Crystal record: Pt2IrNiSi4 (Pm)

This crystal was built from Pt2PdNiSi4 (Pm; itself made from PtSi by substitution) by replacing Pd by Ir.

Structure relaxed by PBEsol in a DFT program. Relaxed separately: the machine-learned potential MACE-MPA-0.

Computing times, on virtual CPUs of a shared Intel Xeon (Granite Rapids) server
Method | k-points | One run
PBEsol | 6×10×6 | 3.3 min on 1 CPU
r2SCAN | 6×10×6 | 5.8 min on 2 CPUs
MACE-MPA-0 | n/a | under 1 s on 1 CPU
One run is the wall time to compute the 8-atom cell from scratch, at fixed geometry with those k-points, plus any analysis of its bands, orbitals and charges, which differs between methods.

The density of states is a broadened average over interpolated bands, and can be 20% or more from the value at the Fermi level itself. The properties listed below are for a state with no moment on Ni.

The crystal is monoclinic, Pm (No. 6), with a = 5.393 Å, b = 3.501 Å, c = 5.903 Å, β = 90.5°. Its sites are Si 1a (0.663, 0, 0.925), 1b (0.336, 1/2, 0.088), 1a (0.193, 0, 0.578), 1b (0.807, 1/2, 0.413); Ni 1a (0.503, 0, 0.303); Ir 1b (0.497, 1/2, 0.687); Pt 1a (0.002, 0, 0.199), 1b (0.999, 1/2, 0.807).

At 0 K, MACE-MPA-0 finds no imaginary vibration in a supercell of 64 atoms.

Method | Formation energy (eV/atom) | Volume per atom (Å³) | Bulk modulus (GPa) | Density of states at E_F (states/eV per atom)
PBEsol | −0.725 | 13.93 | n/a | 0.24
MACE-MPA-0 | −0.659 | 14.32 | 190 | n/a

It has no band gap in PBEsol.